Relaxed structures: Li2Se

In Li2Se, a fraction x of the Li atoms was replaced by Na. Every composition used one cell of 12 atoms with 8 of these sites, and the atoms and the lattice relaxed.

Li2Se (Fm-3m), relaxed in r2SCAN+D3(BJ) (our DFT code):
{"group": "Fm-3m", "cell": {"a": 5.921}, "sites": [["Li", "8c", 0.25, 0.25, 0.25], ["Se", "4a", 0, 0, 0]]}

Na3Li5Se4 (P-43m), unstable to distortion according to a learned potential, relaxed in r2SCAN+D3(BJ) (our DFT code):
{"group": "P-43m", "cell": {"a": 6.273}, "sites": [["Li", "1a", 0, 0, 0], ["Li", "1b", 0.5, 0.5, 0.5], ["Li", "3d", 0, 0, 0.5], ["Na", "3c", 0, 0.5, 0.5], ["Se", "4e", 0.2399, 0.2399, 0.7601]]}

Na3Li5Se4 (P-43m), unstable to distortion according to a learned potential, relaxed in PBE+D3 (CP2K):
{"group": "P-43m", "cell": {"a": 6.282}, "sites": [["Li", "1a", 0, 0, 0], ["Li", "1b", 0.5, 0.5, 0.5], ["Li", "3d", 0, 0, 0.5], ["Na", "3c", 0, 0.5, 0.5], ["Se", "4e", 0.2385, 0.2385, 0.7615]]}

NaLiSe (F-43m), relaxed in PBE+D3 (CP2K):
{"group": "F-43m", "cell": {"a": 6.403}, "sites": [["Li", "4c", 0.25, 0.25, 0.25], ["Na", "4d", 0.25, 0.25, 0.75], ["Se", "4a", 0, 0, 0]]}

Na7LiSe4 (P-43m), relaxed in r2SCAN+D3(BJ) (our DFT code):
{"group": "P-43m", "cell": {"a": 6.638}, "sites": [["Li", "1b", 0.5, 0.5, 0.5], ["Na", "1a", 0, 0, 0], ["Na", "3c", 0, 0.5, 0.5], ["Na", "3d", 0, 0, 0.5], ["Se", "4e", 0.257, 0.257, 0.257]]}

Na7LiSe4 (P-43m), relaxed in PBE+D3 (CP2K):
{"group": "P-43m", "cell": {"a": 6.699}, "sites": [["Li", "1b", 0.5, 0.5, 0.5], ["Na", "1a", 0, 0, 0], ["Na", "3c", 0, 0.5, 0.5], ["Na", "3d", 0, 0, 0.5], ["Se", "4e", 0.2584, 0.2584, 0.2584]]}

Na2Se (Fm-3m), relaxed in r2SCAN+D3(BJ) (our DFT code):
{"group": "Fm-3m", "cell": {"a": 6.72}, "sites": [["Na", "8c", 0.25, 0.25, 0.25], ["Se", "4a", 0, 0, 0]]}

Na2Se (Fm-3m), relaxed in PBE+D3 (CP2K):
{"group": "Fm-3m", "cell": {"a": 6.798}, "sites": [["Na", "8c", 0.25, 0.25, 0.25], ["Se", "4a", 0, 0, 0]]}
